Relaxed structures: BaIn2Te4

In BaIn2Te4, a fraction x of the Te atoms was replaced by Se. Every composition used one cell of 7 atoms with 4 of these sites, and the atoms and the lattice relaxed.

BaIn2Te4 (I422), relaxed in BEEF-vdW (VASP):
{"group": "I422", "cell": {"a": 8.785, "c": 7.252}, "sites": [["Ba", "2a", 0, 0, 0], ["In", "4c", 0, 0.5, 0], ["Te", "8j", 0.1788, 0.3212, 0.25]]}

BaIn2Te4 (I422), relaxed in r2SCAN+SOC (our DFT code):
{"group": "I422", "cell": {"a": 8.681, "c": 7.175}, "sites": [["Ba", "2a", 0, 0, 0], ["In", "4c", 0, 0.5, 0], ["Te", "8j", 0.1775, 0.3225, 0.25]]}

BaIn2Te4 (I422), relaxed in LDA (SIESTA):
{"group": "I422", "cell": {"a": 8.348, "c": 6.977}, "sites": [["Ba", "2a", 0, 0, 0], ["In", "4c", 0, 0.5, 0], ["Te", "8j", 0.1863, 0.3137, 0.25]]}

BaIn2Te3Se (C2), relaxed in PBEsol (our DFT code):
{"group": "C2", "cell": {"a": 6.96, "b": 11.888, "c": 6.74, "beta": 119.21}, "sites": [["Ba", "2a", 0, 0.0026, 0], ["In", "4c", 0.2469, 0.2455, 0.5053], ["Se", "2b", 0, 0.0771, 0.5], ["Te", "2b", 0, 0.4337, 0.5], ["Te", "4c", 0.1794, 0.7477, 0.8689]]}

BaIn2Te3Se (C2), relaxed in r2SCAN (our DFT code):
{"group": "C2", "cell": {"a": 7.069, "b": 12.144, "c": 6.909, "beta": 119.01}, "sites": [["Ba", "2a", 0, 0.0025, 0], ["In", "4c", 0.2468, 0.2456, 0.5051], ["Se", "2b", 0, 0.0824, 0.5], ["Te", "2b", 0, 0.4286, 0.5], ["Te", "4c", 0.1742, 0.7476, 0.857]]}

BaIn2Te3Se (C2), relaxed in r2SCAN+SOC (our DFT code):
{"group": "C2", "cell": {"a": 7.073, "b": 12.141, "c": 6.907, "beta": 119.01}, "sites": [["Ba", "2a", 0, 0.0025, 0], ["In", "4c", 0.2469, 0.2456, 0.5054], ["Se", "2b", 0, 0.0823, 0.5], ["Te", "2b", 0, 0.4287, 0.5], ["Te", "4c", 0.1744, 0.7476, 0.8572]]}

BaIn2Te2Se2 (C2), relaxed in PBEsol (our DFT code):
{"group": "C2", "cell": {"a": 10.397, "b": 8.253, "c": 6.862, "beta": 127.74}, "sites": [["Ba", "2a", 0, 0.9936, 0], ["In", "2a", 0, 0.5025, 0], ["In", "2b", 0, 0.5144, 0.5], ["Se", "4c", 0.172, 0.6772, 0.9152], ["Te", "4c", 0.1884, 0.3175, 0.4302]]}

BaIn2Te2Se2 (C2), relaxed in r2SCAN (our DFT code):
{"group": "C2", "cell": {"a": 10.619, "b": 8.443, "c": 6.955, "beta": 127.6}, "sites": [["Ba", "2a", 0, 0.9937, 0], ["In", "2a", 0, 0.5023, 0], ["In", "2b", 0, 0.5149, 0.5], ["Se", "4c", 0.1666, 0.672, 0.9113], ["Te", "4c", 0.183, 0.3226, 0.4264]]}

BaIn2Te2Se2 (C2), relaxed in BEEF-vdW (VASP):
{"group": "C2", "cell": {"a": 10.76, "b": 8.553, "c": 7.042, "beta": 127.59}, "sites": [["Ba", "2a", 0, 0.9937, 0], ["In", "2a", 0, 0.5025, 0], ["In", "2b", 0, 0.5136, 0.5], ["Se", "4c", 0.1675, 0.6732, 0.9118], ["Te", "4c", 0.1842, 0.3219, 0.4272]]}

BaIn2Te2Se2 (C2), relaxed in r2SCAN+SOC (our DFT code):
{"group": "C2", "cell": {"a": 10.616, "b": 8.441, "c": 6.957, "beta": 127.59}, "sites": [["Ba", "2a", 0, 0.9936, 0], ["In", "2a", 0, 0.5021, 0], ["In", "2b", 0, 0.5151, 0.5], ["Se", "4c", 0.1667, 0.6721, 0.9114], ["Te", "4c", 0.1831, 0.3225, 0.4266]]}

BaIn2Te2Se2 (C2), relaxed in LDA (SIESTA):
{"group": "C2", "cell": {"a": 10.265, "b": 8.128, "c": 6.813, "beta": 127.96}, "sites": [["Ba", "2a", 0, 0.9932, 0], ["In", "2a", 0, 0.5005, 0], ["In", "2b", 0, 0.5172, 0.5], ["Se", "4c", 0.1762, 0.6805, 0.9209], ["Te", "4c", 0.19, 0.314, 0.4341]]}

BaIn2TeSe3 (C2), relaxed in PBEsol (our DFT code):
{"group": "C2", "cell": {"a": 6.777, "b": 11.443, "c": 6.524, "beta": 118.23}, "sites": [["Ba", "2a", 0, 0.0035, 0], ["In", "4c", 0.242, 0.7458, 0.4924], ["Se", "2b", 0, 0.0737, 0.5], ["Se", "4c", 0.1666, 0.7471, 0.851], ["Te", "2b", 0, 0.437, 0.5]]}

BaIn2TeSe3 (C2), relaxed in r2SCAN+SOC (our DFT code):
{"group": "C2", "cell": {"a": 6.861, "b": 11.727, "c": 6.641, "beta": 118.2}, "sites": [["Ba", "2a", 0, 0.0036, 0], ["In", "4c", 0.2416, 0.7458, 0.4919], ["Se", "2b", 0, 0.0791, 0.5], ["Se", "4c", 0.164, 0.747, 0.8423], ["Te", "2b", 0, 0.4317, 0.5]]}

BaIn2Se4 (I422), relaxed in PBEsol (our DFT code):
{"group": "I422", "cell": {"a": 7.97, "c": 6.671}, "sites": [["Ba", "2a", 0, 0, 0], ["In", "4c", 0, 0.5, 0], ["Se", "8j", 0.1779, 0.3221, 0.25]]}

BaIn2Se4 (I422), relaxed in r2SCAN (our DFT code):
{"group": "I422", "cell": {"a": 8.131, "c": 6.746}, "sites": [["Ba", "2a", 0, 0, 0], ["In", "4c", 0, 0.5, 0], ["Se", "8j", 0.1733, 0.3267, 0.25]]}

BaIn2Se4 (I422), relaxed in BEEF-vdW (VASP):
{"group": "I422", "cell": {"a": 8.249, "c": 6.832}, "sites": [["Ba", "2a", 0, 0, 0], ["In", "4c", 0, 0.5, 0], ["Se", "8j", 0.1739, 0.3261, 0.25]]}

BaIn2Se4 (I422), relaxed in r2SCAN+SOC (our DFT code):
{"group": "I422", "cell": {"a": 8.131, "c": 6.747}, "sites": [["Ba", "2a", 0, 0, 0], ["In", "4c", 0, 0.5, 0], ["Se", "8j", 0.1733, 0.3267, 0.25]]}
